Relaxed structures: CdAs2

In CdAs2, one As atom in 16 was replaced by Fe, Co or Ni. All runs used one cell of 24 atoms, in which the atoms and the lattice relaxed.

CdAs2 (I4122), relaxed in SOGGA (VASP):
{"group": "I4_122", "cell": {"a": 7.908, "c": 4.649}, "sites": [["As", "8f", 0.0575, 0.25, 0.625], ["Cd", "4a", 0, 0, 0]]}

Fe substituting for As in CdAs2 (I4122), 1 in 16, spin-polarized, relaxed in r2SCAN (our DFT code):
24
Lattice="0 8.0216 -4.7364 8.2116 -0.0606 4.6346 8.2116 0.0606 -4.6346" pbc="T T T"
As 6.116 7.671 -7.49
As 7.618 6.054 -6.449
Cd 3.88 8.03 -5.574
As 6.116 4.438 -5.408
As 10.343 4.007 -5.33
Cd 8.391 7.959 -4.749
Cd 8.141 0.078 -4.531
As 12.925 6.11 -4.164
Fe 10.617 2.043 -4.081
As 4.714 5.938 -4.1
Cd 8.141 4.009 -3.63
As 6.275 7.494 -3.034
As 10.343 0.08 -2.831
Cd 12.092 4.017 -2.69
Cd 4.315 3.916 -2.303
As 8.886 1.939 -1.882
As 7.77 5.993 -1.814
Cd 12.527 0.11 -1.224
As 10.346 3.482 -0.646
As 6.275 4.493 -0.594
As 11.834 1.983 0.554
Cd 8.391 4.028 1.12
As 10.346 0.483 1.754
As 8.886 2.026 2.99

Fe substituting for As in CdAs2 (I4122), 1 in 16, spin-polarized, relaxed in PBEsol (our DFT code):
24
Lattice="0 7.8915 -4.7023 8.0548 -0.0654 4.5915 8.0548 0.0654 -4.5915" pbc="T T T"
As 5.944 7.603 -7.391
As 7.46 5.959 -6.396
As 5.944 4.316 -5.402
As 10.187 3.947 -5.321
Cd 8.311 7.809 -4.754
Cd 7.967 0.068 -4.434
As 4.58 5.851 -4.069
As 12.634 6.002 -4.133
Fe 10.138 2.014 -4.045
Cd 7.967 3.96 -3.656
As 6.202 7.387 -3.046
As 10.187 0.081 -2.769
Cd 11.824 3.818 -2.789
Cd 4.327 3.832 -2.296
As 8.67 1.952 -1.86
As 7.701 5.894 -1.805
Cd 12.381 0.13 -1.203
Cd 3.769 0.144 -0.71
As 10.178 3.486 -0.648
As 6.202 4.401 -0.564
As 11.639 1.948 0.546
Cd 8.311 3.979 1.144
As 10.178 0.411 1.74
As 8.67 1.945 2.952

Fe substituting for As in CdAs2 (I4122), 1 in 16, spin-polarized, relaxed in SOGGA (VASP):
24
Lattice="0 7.7612 -4.6812 8.0538 -0.0641 4.5714 8.0538 0.0641 -4.5714" pbc="T T T"
As 5.917 7.523 -7.348
As 7.419 5.861 -6.368
As 5.917 4.198 -5.388
As 10.184 3.915 -5.304
Cd 8.34 7.66 -4.733
Cd 7.951 0.071 -4.395
As 12.624 5.909 -4.115
Fe 10.102 1.98 -4.027
As 4.57 5.749 -4.05
Cd 7.951 3.89 -3.66
As 6.21 7.288 -3.051
As 10.184 0.046 -2.751
Cd 11.854 3.699 -2.797
Cd 4.34 3.748 -2.263
As 8.669 1.927 -1.845
As 7.702 5.797 -1.797
Cd 12.394 0.148 -1.221
Cd 3.8 0.198 -0.686
As 10.187 3.473 -0.657
As 6.21 4.306 -0.542
As 11.623 1.916 0.544
Cd 8.34 3.934 1.14
As 10.187 0.36 1.745
As 8.669 1.906 2.933

Fe substituting for As in CdAs2 (I4122), 1 in 16, spin-polarized, relaxed in LDA (CP2K):
24
Lattice="0 7.8127 -4.6677 7.9982 -0.0612 4.5636 7.9982 0.0612 -4.5636" pbc="T T T"
As 5.901 7.539 -7.342
As 7.411 5.898 -6.353
As 5.901 4.256 -5.364
As 10.111 3.937 -5.261
Cd 8.234 7.745 -4.712
Cd 7.901 0.076 -4.418
As 12.526 5.953 -4.101
Fe 10.12 1.991 -4.019
As 4.528 5.781 -4.041
Cd 7.901 3.906 -3.62
As 6.147 7.318 -3.027
As 10.111 0.046 -2.777
Cd 11.785 3.763 -2.754
Cd 4.283 3.78 -2.265
As 8.619 1.928 -1.856
As 7.648 5.837 -1.789
Cd 12.281 0.142 -1.21
Cd 3.786 0.159 -0.721
As 10.104 3.47 -0.646
As 6.147 4.355 -0.552
As 11.553 1.93 0.544
Cd 8.234 3.928 1.133
As 10.104 0.39 1.735
As 8.619 1.933 2.945

Co substituting for As in CdAs2 (I4122), 1 in 16, relaxed in r2SCAN (our DFT code):
24
Lattice="0 7.8194 -4.681 8.1112 0.0288 4.7329 8.1112 -0.0288 -4.7329" pbc="T T T"
Cd 8.116 7.745 -9.367
As 6.057 7.363 -7.646
As 7.566 5.847 -6.469
As 6.057 4.33 -5.292
As 10.226 3.29 -5.199
As 4.577 5.843 -4.067
As 12.689 5.879 -4.138
Cd 8.116 3.949 -3.571
As 10.226 0.584 -3.058
As 6.086 7.398 -2.936
Cd 12.106 3.896 -2.363
Cd 4.062 3.827 -2.263
As 8.658 1.975 -1.779
As 7.587 5.875 -1.736
Cd 12.173 0.076 -1.261
Cd 3.995 0.006 -1.161
As 10.122 3.492 -0.542
As 6.086 4.353 -0.536
Cd 8.122 0.007 -0.029
Co 3.501 1.966 0.605
As 11.639 1.966 0.605
Cd 8.122 3.924 1.238
As 10.122 0.439 1.751
As 8.658 1.956 2.988

Co substituting for As in CdAs2 (I4122), 1 in 16, relaxed in PBEsol (our DFT code):
24
Lattice="0 7.5341 -4.5993 8.106 0.0548 4.6956 8.106 -0.0548 -4.6956" pbc="T T T"
Cd 8.104 7.406 -9.21
As 6.022 7.16 -7.551
As 7.524 5.616 -6.384
Cd 3.957 7.508 -5.765
As 6.022 4.072 -5.217
As 10.257 3.139 -5.081
As 12.662 5.689 -4.099
As 4.556 5.598 -3.974
Cd 8.104 3.827 -3.559
As 10.257 0.559 -3.088
As 6.07 7.207 -2.909
Cd 12.063 3.78 -2.308
Cd 4.091 3.601 -2.167
As 8.675 1.928 -1.762
As 7.566 5.671 -1.689
Cd 12.197 0.153 -1.307
As 10.101 3.469 -0.505
As 6.07 4.136 -0.468
Cd 8.114 0.007 -0.037
Co 3.628 1.904 0.611
As 11.615 1.904 0.611
Cd 8.114 3.801 1.259
As 10.101 0.339 1.727
As 8.675 1.88 2.984

Co substituting for As in CdAs2 (I4122), 1 in 16, relaxed in SOGGA (VASP):
24
Lattice="0 7.2391 -4.5397 8.221 0.08 4.6792 8.221 -0.08 -4.6792" pbc="T T T"
Cd 8.222 7.057 -9.086
As 6.081 6.954 -7.495
As 7.559 5.379 -6.329
Cd 3.983 7.177 -5.728
As 6.081 3.805 -5.164
As 10.435 3.021 -5.006
As 12.865 5.487 -4.074
As 4.644 5.352 -3.906
Cd 8.222 3.702 -3.572
As 10.435 0.498 -3.112
As 6.141 7.016 -2.901
Cd 12.204 3.662 -2.251
Cd 4.177 3.374 -2.086
As 8.859 1.867 -1.761
As 7.608 5.459 -1.65
Cd 12.398 0.226 -1.354
As 10.225 3.443 -0.481
As 6.141 3.903 -0.399
Cd 8.229 0.004 -0.031
Co 3.763 1.84 0.62
As 11.717 1.84 0.62
Cd 8.229 3.676 1.271
As 10.225 0.237 1.721
As 8.859 1.812 3

Co substituting for As in CdAs2 (I4122), 1 in 16, relaxed in LDA (CP2K):
24
Lattice="0 7.4831 -4.5744 8.0357 0.0546 4.6703 8.0357 -0.0546 -4.6703" pbc="T T T"
Cd 8.033 7.353 -9.16
As 5.968 7.122 -7.509
As 7.463 5.578 -6.35
Cd 3.93 7.465 -5.725
As 5.968 4.034 -5.191
As 10.165 3.123 -5.052
As 12.54 5.656 -4.076
As 4.505 5.555 -3.953
Cd 8.033 3.803 -3.539
As 10.165 0.551 -3.073
As 6.014 7.165 -2.899
Cd 11.966 3.746 -2.304
Cd 4.055 3.577 -2.153
As 8.59 1.917 -1.75
As 7.505 5.633 -1.679
Cd 12.091 0.151 -1.302
As 10.016 3.454 -0.505
As 6.014 4.101 -0.46
Cd 8.05 0.002 -0.037
Co 3.605 1.891 0.608
As 11.523 1.891 0.608
Cd 8.05 3.781 1.253
As 10.016 0.328 1.72
As 8.59 1.866 2.966

Ni substituting for As in CdAs2 (I4122), 1 in 16, relaxed in r2SCAN (our DFT code):
24
Lattice="0 7.9932 -4.6992 8.0779 -0.0093 4.6837 8.0779 0.0093 -4.6837" pbc="T T T"
As 6.036 7.555 -7.57
As 7.562 6.001 -6.452
Cd 3.883 7.918 -5.754
As 6.036 4.446 -5.334
As 10.176 3.589 -5.198
Cd 8.036 0.014 -4.65
As 12.651 6.06 -4.151
As 4.573 5.932 -4.069
Cd 8.036 3.995 -3.554
As 10.176 0.419 -3.007
As 6.098 7.492 -2.966
Cd 11.961 4.074 -2.466
Cd 4.098 3.909 -2.271
As 8.656 1.962 -1.817
As 7.612 5.991 -1.768
Cd 12.176 0.089 -1.25
As 10.111 3.49 -0.588
As 6.098 4.491 -0.57
Cd 8.112 0.019 -0.027
Ni 3.262 1.995 0.582
As 11.64 1.995 0.582
Cd 8.112 3.971 1.19
As 10.111 0.5 1.751
As 8.656 2.028 2.98

Ni substituting for As in CdAs2 (I4122), 1 in 16, relaxed in PBEsol (our DFT code):
24
Lattice="0 7.856 -4.6558 7.9892 -0.0076 4.6431 7.9892 0.0076 -4.6431" pbc="T T T"
As 5.961 7.471 -7.486
As 7.501 5.897 -6.394
Cd 3.839 7.786 -5.687
As 5.961 4.323 -5.301
As 10.067 3.571 -5.134
Cd 7.92 0.026 -4.605
As 12.485 5.979 -4.122
As 4.496 5.807 -4.023
Cd 7.92 3.912 -3.527
As 10.067 0.366 -2.998
As 6.036 7.383 -2.949
Cd 11.828 4 -2.457
Cd 4.071 3.808 -2.224
As 8.555 1.929 -1.806
As 7.565 5.889 -1.751
Cd 12.06 0.122 -1.265
As 10.003 3.475 -0.577
As 6.036 4.395 -0.552
Cd 8.02 0.03 -0.025
Ni 3.237 1.961 0.577
As 11.533 1.961 0.577
Cd 8.02 3.892 1.18
As 10.003 0.447 1.731
As 8.555 1.993 2.96

Ni substituting for As in CdAs2 (I4122), 1 in 16, relaxed in SOGGA (VASP):
24
Lattice="0 7.7833 -4.6383 7.9583 -0.0057 4.6287 7.9583 0.0057 -4.6287" pbc="T T T"
As 5.933 7.424 -7.453
As 7.472 5.841 -6.372
Cd 3.818 7.699 -5.666
As 5.933 4.258 -5.291
As 10.032 3.556 -5.103
Cd 7.877 0.031 -4.587
As 12.43 5.937 -4.113
As 4.471 5.74 -4.002
Cd 7.877 3.868 -3.518
As 10.032 0.342 -3.002
As 6.013 7.324 -2.945
Cd 11.776 3.977 -2.448
Cd 4.061 3.755 -2.201
As 8.526 1.909 -1.805
As 7.548 5.835 -1.743
Cd 12.019 0.138 -1.275
As 9.963 3.464 -0.572
As 6.013 4.347 -0.541
Cd 7.99 0.031 -0.026
Ni 3.244 1.944 0.576
As 11.492 1.944 0.576
Cd 7.99 3.856 1.178
As 9.963 0.424 1.725
As 8.526 1.978 2.957

Ni substituting for As in CdAs2 (I4122), 1 in 16, relaxed in LDA (CP2K):
24
Lattice="0 7.798 -4.6312 7.9122 -0.0075 4.6187 7.9122 0.0075 -4.6187" pbc="T T T"
As 5.899 7.424 -7.443
As 7.438 5.853 -6.36
Cd 3.81 7.749 -5.646
As 5.899 4.283 -5.277
As 9.974 3.549 -5.097
Cd 7.837 0.03 -4.582
As 12.346 5.939 -4.098
As 4.434 5.76 -4.004
Cd 7.837 3.878 -3.507
As 9.974 0.36 -2.992
As 5.975 7.329 -2.938
Cd 11.722 3.95 -2.456
Cd 4.031 3.778 -2.211
As 8.467 1.916 -1.797
As 7.505 5.846 -1.741
Cd 11.944 0.123 -1.259
As 9.909 3.461 -0.574
As 5.975 4.363 -0.545
Cd 7.941 0.032 -0.026
Ni 3.228 1.947 0.574
As 11.431 1.947 0.574
Cd 7.941 3.861 1.175
As 9.909 0.432 1.722
As 8.467 1.977 2.945
